Relaxed structures: Pd3In

In Pd3In, every Pd atom was replaced by Rh or Ir. Each began in the structure of Pd3In, and the atoms and the lattice relaxed within its symmetry.

Pd3In (I4/mmm), relaxed in vdW-DF-cx (VASP):
{"group": "I4/mmm", "cell": {"a": 4.102, "c": 7.492}, "sites": [["In", "2b", 0, 0, 0.5], ["Pd", "2a", 0, 0, 0], ["Pd", "4d", 0, 0.5, 0.25]]}

Rh3In (I4/mmm), relaxed in vdW-DF-cx (VASP):
{"group": "I4/mmm", "cell": {"a": 3.94, "c": 7.688}, "sites": [["In", "2b", 0, 0, 0.5], ["Rh", "2a", 0, 0, 0], ["Rh", "4d", 0, 0.5, 0.25]]}

Rh3In (I4/mmm), relaxed in r2SCAN+rVV10 (VASP):
{"group": "I4/mmm", "cell": {"a": 3.949, "c": 7.689}, "sites": [["In", "2b", 0, 0, 0.5], ["Rh", "2a", 0, 0, 0], ["Rh", "4d", 0, 0.5, 0.25]]}

Rh3In (I4/mmm), relaxed in rev-vdW-DF2 (CP2K):
{"group": "I4/mmm", "cell": {"a": 3.981, "c": 7.769}, "sites": [["In", "2b", 0, 0, 0.5], ["Rh", "2a", 0, 0, 0], ["Rh", "4d", 0, 0.5, 0.25]]}

Ir3In (I4/mmm), relaxed in PBEsol (our DFT code):
{"group": "I4/mmm", "cell": {"a": 3.971, "c": 7.706}, "sites": [["In", "2b", 0, 0, 0.5], ["Ir", "2a", 0, 0, 0], ["Ir", "4d", 0, 0.5, 0.25]]}

Ir3In (I4/mmm), relaxed in vdW-DF-cx (VASP):
{"group": "I4/mmm", "cell": {"a": 3.986, "c": 7.728}, "sites": [["In", "2b", 0, 0, 0.5], ["Ir", "2a", 0, 0, 0], ["Ir", "4d", 0, 0.5, 0.25]]}

Ir3In (I4/mmm), relaxed in r2SCAN+rVV10 (VASP):
{"group": "I4/mmm", "cell": {"a": 3.993, "c": 7.719}, "sites": [["In", "2b", 0, 0, 0.5], ["Ir", "2a", 0, 0, 0], ["Ir", "4d", 0, 0.5, 0.25]]}

Ir3In (I4/mmm), relaxed in rev-vdW-DF2 (CP2K):
{"group": "I4/mmm", "cell": {"a": 4.009, "c": 7.768}, "sites": [["In", "2b", 0, 0, 0.5], ["Ir", "2a", 0, 0, 0], ["Ir", "4d", 0, 0.5, 0.25]]}

Rh3In (I4/mmm), held on the lattice of Pd3In, relaxed in r2SCAN (our DFT code):
{"group": "I4/mmm", "cell": {"a": 4.124, "c": 7.521}, "sites": [["In", "2b", 0, 0, 0.5], ["Rh", "2a", 0, 0, 0], ["Rh", "4d", 0, 0.5, 0.25]]}

Rh3In (I4/mmm), held on the lattice of Pd3In, relaxed in PBEsol (our DFT code):
{"group": "I4/mmm", "cell": {"a": 4.09, "c": 7.483}, "sites": [["In", "2b", 0, 0, 0.5], ["Rh", "2a", 0, 0, 0], ["Rh", "4d", 0, 0.5, 0.25]]}

Rh3In (I4/mmm), held on the lattice of Pd3In, relaxed in vdW-DF-cx (VASP):
{"group": "I4/mmm", "cell": {"a": 4.102, "c": 7.492}, "sites": [["In", "2b", 0, 0, 0.5], ["Rh", "2a", 0, 0, 0], ["Rh", "4d", 0, 0.5, 0.25]]}

Rh3In (I4/mmm), held on the lattice of Pd3In, relaxed in r2SCAN+rVV10 (VASP):
{"group": "I4/mmm", "cell": {"a": 4.114, "c": 7.508}, "sites": [["In", "2b", 0, 0, 0.5], ["Rh", "2a", 0, 0, 0], ["Rh", "4d", 0, 0.5, 0.25]]}

Rh3In (I4/mmm), held on the lattice of Pd3In, relaxed in rev-vdW-DF2 (CP2K):
{"group": "I4/mmm", "cell": {"a": 4.15, "c": 7.58}, "sites": [["In", "2b", 0, 0, 0.5], ["Rh", "2a", 0, 0, 0], ["Rh", "4d", 0, 0.5, 0.25]]}
